Relaxed structures: MnNi3

Superlattices of MnNi3 and SnNi3 were built with (001) interfaces. Each has n planes of Mn and then n of Sn, and n was varied. Each stands free: its atoms and lattice relaxed, so the two kinds of layer share one in-plane lattice. The two pure crystals are given unstrained, in the same structure.

MnNi3 (Pm-3m), spin-polarized, relaxed in r2SCAN+rVV10 (VASP):
{"group": "Pm-3m", "cell": {"a": 3.539}, "sites": [["Mn", "1a", 0, 0, 0], ["Ni", "3c", 0, 0.5, 0.5]]}

MnSnNi6 (P4/mmm), 1 + 1 superlattice, spin-polarized, relaxed in LDA (GPAW):
{"group": "P4/mmm", "cell": {"a": 3.564, "c": 7.025}, "sites": [["Mn", "1b", 0, 0, 0.5], ["Ni", "1c", 0.5, 0.5, 0], ["Ni", "1d", 0.5, 0.5, 0.5], ["Ni", "4i", 0, 0.5, 0.2651], ["Sn", "1a", 0, 0, 0]]}

MnSnNi6 (P4/mmm), 1 + 1 superlattice, spin-polarized, relaxed in r2SCAN+rVV10 (VASP) (doubtful):
{"group": "P4/mmm", "cell": {"a": 3.634, "c": 7.154}, "sites": [["Mn", "1b", 0, 0, 0.5], ["Ni", "1c", 0.5, 0.5, 0], ["Ni", "1d", 0.5, 0.5, 0.5], ["Ni", "4i", 0, 0.5, 0.262], ["Sn", "1a", 0, 0, 0]]}

MnSnNi6 (P4/mmm), 2 + 2 superlattice, spin-polarized, relaxed in PBEsol (VASP):
{"group": "P4/mmm", "cell": {"a": 3.613, "c": 14.24}, "sites": [["Mn", "2g", 0, 0, 0.3816], ["Ni", "2e", 0, 0.5, 0.5], ["Ni", "2f", 0, 0.5, 0], ["Ni", "2h", 0.5, 0.5, 0.1307], ["Ni", "2h", 0.5, 0.5, 0.3805], ["Ni", "4i", 0, 0.5, 0.2635], ["Sn", "2g", 0, 0, 0.1318]]}

MnSnNi6 (P4/mmm), 2 + 2 superlattice, spin-polarized, relaxed in r2SCAN+rVV10 (VASP):
{"group": "P4/mmm", "cell": {"a": 3.628, "c": 14.334}, "sites": [["Mn", "2g", 0, 0, 0.3809], ["Ni", "2e", 0, 0.5, 0.5], ["Ni", "2f", 0, 0.5, 0], ["Ni", "2h", 0.5, 0.5, 0.1292], ["Ni", "2h", 0.5, 0.5, 0.3793], ["Ni", "4i", 0, 0.5, 0.2613], ["Sn", "2g", 0, 0, 0.1309]]}

SnNi3 (Pm-3m), relaxed in r2SCAN+rVV10 (VASP):
{"group": "Pm-3m", "cell": {"a": 3.681}, "sites": [["Ni", "3c", 0, 0.5, 0.5], ["Sn", "1a", 0, 0, 0]]}
